Relaxed structures: SnGe5

One point defect at a time was put into SnGe5: Ge vacancy (site 2 of 10); Sn-on-Ge antisite (site 5 of 10). The perfect cell has 48 atoms. Its lattice was held, and the atoms relaxed.

A neutral Ge vacancy (site 2 of 10) in SnGe5 (P3m1), 48-atom cell, relaxed in r2SCAN:
{"group": "P3m1", "cell": {"a": 8.218, "c": 20.383}, "sites": [["Ge", "1a", 0, 0, 0.1436], ["Ge", "1a", 0, 0, 0.3639], ["Ge", "1a", 0, 0, 0.4858], ["Ge", "1a", 0, 0, 0.7014], ["Ge", "1c", "2/3", "1/3", 0.3264], ["Ge", "1c", "2/3", "1/3", 0.5244], ["Ge", "1c", "2/3", "1/3", 0.6458], ["Ge", "1c", "2/3", "1/3", 0.844], ["Ge", "1c", "2/3", "1/3", 0.9649], ["Ge", "3d", 0.0002, 0.5001, 0.6842], ["Ge", "3d", 0.0008, 0.5004, 0.4872], ["Ge", "3d", 0.0009, 0.5004, 0.3647], ["Ge", "3d", 0.1631, 0.3263, 0.6498], ["Ge", "3d", 0.164, 0.3279, 0.8402], ["Ge", "3d", 0.1654, 0.3307, 0.5267], ["Ge", "3d", 0.1668, 0.3336, 0.3251], ["Ge", "3d", 0.167, 0.334, 0.9613], ["Ge", "3d", 0.5004, 0.0007, 0.8051], ["Ge", "3d", 0.5004, 0.0009, 0.1435], ["Sn", "1a", 0, 0, 0.0136], ["Sn", "1c", "2/3", "1/3", 0.1947], ["Sn", "3d", 0.0007, 0.5004, 0.0135], ["Sn", "3d", 0.1669, 0.3339, 0.1939]]}

A neutral Ge vacancy (site 2 of 10) in SnGe5 (P3m1), 48-atom cell, relaxed in PBEsol:
{"group": "P3m1", "cell": {"a": 8.212, "c": 20.338}, "sites": [["Ge", "1a", 0, 0, 0.1449], ["Ge", "1a", 0, 0, 0.3637], ["Ge", "1a", 0, 0, 0.4864], ["Ge", "1a", 0, 0, 0.7024], ["Ge", "1c", "2/3", "1/3", 0.3265], ["Ge", "1c", "2/3", "1/3", 0.5253], ["Ge", "1c", "2/3", "1/3", 0.647], ["Ge", "1c", "2/3", "1/3", 0.8419], ["Ge", "1c", "2/3", "1/3", 0.9634], ["Ge", "3d", 0.001, 0.5005, 0.3653], ["Ge", "3d", 0.0011, 0.5005, 0.4889], ["Ge", "3d", 0.0052, 0.5026, 0.8088], ["Ge", "3d", 0.1502, 0.3003, 0.835], ["Ge", "3d", 0.1643, 0.3286, 0.958], ["Ge", "3d", 0.1646, 0.3291, 0.6521], ["Ge", "3d", 0.1647, 0.3294, 0.5282], ["Ge", "3d", 0.1671, 0.3342, 0.3255], ["Ge", "3d", 0.5001, 0.0002, 0.1416], ["Ge", "3d", 0.5009, 0.0019, 0.687], ["Sn", "1a", 0, 0, 0.0152], ["Sn", "1c", "2/3", "1/3", 0.1933], ["Sn", "3d", 0.0032, 0.5016, 0.0106], ["Sn", "3d", 0.1679, 0.3358, 0.1937]]}

A neutral Sn-on-Ge antisite (site 5 of 10) in SnGe5 (P3m1), 48-atom cell, relaxed in r2SCAN:
{"group": "P3m1", "cell": {"a": 8.218, "c": 20.383}, "sites": [["Ge", "1a", 0, 0, 0.1448], ["Ge", "1a", 0, 0, 0.3633], ["Ge", "1a", 0, 0, 0.4854], ["Ge", "1a", 0, 0, 0.685], ["Ge", "1a", 0, 0, 0.8069], ["Ge", "1c", "2/3", "1/3", 0.3251], ["Ge", "1c", "2/3", "1/3", 0.5173], ["Ge", "1c", "2/3", "1/3", 0.8446], ["Ge", "1c", "2/3", "1/3", 0.9654], ["Ge", "3d", 0.002, 0.501, 0.362], ["Ge", "3d", 0.0024, 0.5012, 0.4834], ["Ge", "3d", 0.0027, 0.5014, 0.8078], ["Ge", "3d", 0.013, 0.5065, 0.6869], ["Ge", "3d", 0.1663, 0.3326, 0.8467], ["Ge", "3d", 0.1664, 0.3327, 0.3238], ["Ge", "3d", 0.1666, 0.3332, 0.9671], ["Ge", "3d", 0.1669, 0.3338, 0.5239], ["Ge", "3d", 0.1672, 0.3345, 0.6458], ["Ge", "3d", 0.5005, 0.0009, 0.1448], ["Sn", "1a", 0, 0, 0.0163], ["Sn", "1c", "2/3", "1/3", 0.1949], ["Sn", "1c", "2/3", "1/3", 0.6453], ["Sn", "3d", 0.1667, 0.3333, 0.1937], ["Sn", "3d", 0.5005, 0.0011, 0.0159]]}

A neutral Sn-on-Ge antisite (site 5 of 10) in SnGe5 (P3m1), 48-atom cell, relaxed in PBEsol:
{"group": "P3m1", "cell": {"a": 8.212, "c": 20.338}, "sites": [["Ge", "1a", 0, 0, 0.1449], ["Ge", "1a", 0, 0, 0.3632], ["Ge", "1a", 0, 0, 0.4855], ["Ge", "1a", 0, 0, 0.6847], ["Ge", "1a", 0, 0, 0.8069], ["Ge", "1c", "2/3", "1/3", 0.3257], ["Ge", "1c", "2/3", "1/3", 0.5168], ["Ge", "1c", "2/3", "1/3", 0.8441], ["Ge", "1c", "2/3", "1/3", 0.9653], ["Ge", "3d", 0.0022, 0.5011, 0.3619], ["Ge", "3d", 0.0026, 0.5013, 0.8078], ["Ge", "3d", 0.0027, 0.5014, 0.4836], ["Ge", "3d", 0.0131, 0.5066, 0.6866], ["Ge", "3d", 0.1663, 0.3325, 0.8465], ["Ge", "3d", 0.1663, 0.3326, 0.324], ["Ge", "3d", 0.1667, 0.3334, 0.9672], ["Ge", "3d", 0.1668, 0.3337, 0.5238], ["Ge", "3d", 0.1671, 0.3342, 0.6459], ["Ge", "3d", 0.5006, 0.0012, 0.145], ["Sn", "1a", 0, 0, 0.0162], ["Sn", "1c", "2/3", "1/3", 0.1954], ["Sn", "1c", "2/3", "1/3", 0.6451], ["Sn", "3d", 0.1667, 0.3334, 0.1938], ["Sn", "3d", 0.5007, 0.0013, 0.016]]}
